Sc3MnO6 (R-3)

Sc3MnO6 was derived from Sc3VO6 (R-3) by replacing V by Mn.

How was it computed?
Structure relaxed by r2SCAN in our DFT code. Also run on that structure: the hybrid HSE06 (VASP). Relaxed separately: PBEsol (our DFT code).

Computing times, on virtual CPUs of a shared AMD EPYC server
Method | k-points | One run
r2SCAN (our DFT code) | 5×5×5 | 74 s on 2 CPUs
PBEsol (our DFT code) | 5×5×5 | 1.7 min on 1 CPU
r2SCAN (our DFT code, second run) | 5×5×5 | 90 s on 1 CPU
HISS (our DFT code) | 3×3×3 | 1.8 min on 2 CPUs
HSE06 (VASP) | 3×3×3 | not given
PBEsol+DMFT (w2dynamics) | 6×6×6 | not given
One run is the wall time to compute the 20-atom cell from scratch, at fixed geometry with those k-points, plus any analysis of its bands, orbitals and charges, which differs between methods. Semilocal runs correct the energies, forces and stresses of HISS (our DFT code) for a coarse k-mesh, and a single run's time leaves them out. DMFT's k-points and times are for primitive cells, which can have fewer atoms, and one run covers its bands and all the iterations of its loop.

The formation energy's elemental references include antiferromagnetic fcc Mn. Bulk Sc3MnO6 was computed with parallel spins. At its relaxed geometry under PBEsol, one antiparallel start ends within 15 meV per magnetic atom, so the true order is left open.

Where are the atoms?
{"space_group": "R-3 (No. 148, hexagonal axes)", "abc_angstrom": [8.871, 8.871, 10.15], "angles": [90, 90, 120], "sites": [["O", "18f", 0.1076, 0.466, 0.0679], ["O", "18f", 0.1814, 0.1516, 0.1165], ["Sc", "18f", 0.0446, 0.2683, 0.2047], ["Mn", "3a", 0, 0, 0], ["Mn", "3b", 0, 0, 0.5]]}

Sc has 6 O at 2.02 to 2.18 Å; Mn has 6 O at 1.91 to 2.15 Å.

What is known of its stability?
At 0 K, PBEsol finds it unstable, with imaginary vibration at the zone centre (down to 82i cm⁻¹).

What does the calculation predict?
Property | Method and value
Band gap (eV) | r2SCAN gives 0.56, HSE06 gives 1.80, PBEsol gives 0.00
Formation energy (eV/atom) | r2SCAN gives −3.404, PBEsol gives −3.126
Spin moment per atom (μB) | r2SCAN gives 0.40, HSE06 gives 0.40, PBEsol gives 0.37
Volume per atom (Å³) | r2SCAN gives 11.53, PBEsol gives 11.27
Bulk modulus (GPa) | r2SCAN gives 178
Shear modulus (GPa) | r2SCAN gives 78

In r2SCAN the valence edge is mainly Mn d and O p. The hybrid HISS in our DFT code disagrees on the band gap, giving 2.88 eV. Dynamical mean-field theory (PBEsol+DMFT in w2dynamics; U = 6.8 eV and J = 0.76 eV on Mn d; a static U of 8 eV on O p) describes the paramagnet at 600 K. Such results depend on U and J. The paramagnet is an insulator, but the Monte Carlo doesn't settle the size of its gap. It has unscreened d moments of up to 4.8 μB. These are doubtful, since the loop parted the Mn sites' d counts by 0.6 electrons, which may be an artefact of its fixed density.